Crystal record: Ti3Ag3Ni2 (R-3m)

Ti3Ag3Ni2 was built from Mn3Pt (Pm-3m) by replacing Mn by Ti, then making a 1 + 1 superlattice of Ti and Ag (111) planes, then replacing Pt by Ni.

We optimised the atoms and lattice with plane-wave r2SCAN in VASP, keeping the symmetry. For comparison we relaxed it with PBEsol (VASP) and the machine-learned potential SevenNet-l3i5.

Computing times, on virtual CPUs of a shared Intel Xeon server
Method | k-points | One run
r2SCAN (VASP) | 8×8×8 | not given
r2SCAN (GPAW) | 8×8×8 | 5.4 min on 8 CPUs
PBEsol (VASP) | 8×8×8 | not given
SevenNet-l3i5 | n/a | under 1 s on 1 CPU
One run is the wall time to compute the 8-atom cell from scratch, at fixed geometry with those k-points, plus any analysis of its bands, orbitals and charges, which differs between methods.

A machine-learned potential finds that this structure, once disturbed, distorts and gains at least 37 meV per atom. The properties listed below are for a state with no moment on Ni. The density of states is a broadened average over interpolated bands, and can be 20% or more from the value at the Fermi level itself.

Formation energy (eV/atom): r2SCAN gives 0.150, PBEsol gives 0.086, SevenNet-l3i5 gives 0.076
Volume per atom (Å³): r2SCAN gives 15.19, PBEsol gives 14.76, SevenNet-l3i5 gives 15.76
Bulk modulus (GPa): SevenNet-l3i5 gives 125
Density of states at E_F (states/eV per atom): r2SCAN gives 1.04, PBEsol gives 1.15

It has no band gap in r2SCAN, and the states at the Fermi level are mainly Ti d and Ni d.

At 0 K, SevenNet-l3i5 finds it unstable, with imaginary vibration at the zone centre (down to 74i cm⁻¹). In r2SCAN it is unstable against its elements.

data_Ti3Ag3Ni2
_symmetry_space_group_name_H-M 'R-3m'
_symmetry_Int_Tables_number 166
_cell_length_a 5.545
_cell_length_b 5.545
_cell_length_c 13.689
_cell_angle_alpha 90
_cell_angle_beta 90
_cell_angle_gamma 120
loop_
_atom_site_label
_atom_site_fract_x
_atom_site_fract_y
_atom_site_fract_z
Ag1 0 0.5 0
Ti1 0 0.5 0.5
Ni1 0 0 0
Ni2 0 0 0.5